Computed properties of MgAg2SnSe4 (I-42m)

The starting structure is a calculated one, made by putting other elements into a structure from the Materials Project or the Crystallography Open Database and relaxing it with the learned potential PET-OMat.

VASP relaxed the cell in HSE06, with PBE PAW potentials (Mg, Se, Ag, Sn_d), a 450 eV cutoff, Gaussian smearing of 0.02 eV, 25% exact exchange screened at 0.2 1/Å, and energies, forces and stresses corrected to twice the k-points along each axis by r2SCAN's change. A copy was also relaxed with r2SCAN (VASP) and the machine-learned potential PET-OMAD-S.

Computing times, on virtual CPUs of a shared Intel Xeon server
Method | k-points | One run
HSE06 (VASP) | 3×3×3 | 5.5 min on 4 CPUs
r2SCAN (VASP) | 6×6×6 | 5.1 min on 1 CPU
mBJ (VASP) | 6×6×6 | 3.7 min on 1 CPU
TPSSh (VASP) | 3×3×3 | 6.1 min on 2 CPUs
PET-OMAD-S | n/a | under 1 s on 1 CPU
One run is the wall time to compute the 8-atom cell from scratch, at fixed geometry with those k-points, plus any analysis of its bands, orbitals and charges, which differs between methods. Semilocal runs correct the energies, forces and stresses of HSE06 (VASP) for a coarse k-mesh, and a single run's time leaves them out.

The HSE06 k-mesh is coarse, which can put its gap about 0.05 eV off.

{"space_group": "I-42m (No. 121)", "abc_angstrom": [5.943, 5.943, 12.49], "angles": [90, 90, 90], "sites": [["Mg", "2a", 0, 0, 0], ["Se", "8i", 0.2539, 0.2539, 0.1194], ["Ag", "4d", 0, 0.5, 0.25], ["Sn", "2b", 0, 0, 0.5]]}

At 0 K, PET-OMAD-S finds a vibration that is very soft or unstable.

Property | Method and value
Band gap (eV) | HSE06 gives 1.08, r2SCAN gives 0.44
Formation energy (eV/atom) | HSE06 gives −0.606, r2SCAN gives −0.580, PET-OMAD-S gives −0.440
Volume per atom (Å³) | HSE06 gives 27.57, r2SCAN gives 27.37, PET-OMAD-S gives 26.71
Bulk modulus (GPa) | PET-OMAD-S gives 50

In HSE06 the valence edge is mainly Se p and Ag d; the conduction edge is mainly Se s, Sn s and Se p. Local-orbital PBEsol+D3(BJ) in the program GPAW disagrees on the band gap, giving 0.00 eV. vdW-DF2 typically makes a semiconductor's gap 1.0 eV too narrow. VdW-DF2 in the program VASP disagrees on the band gap, giving 0.00 eV.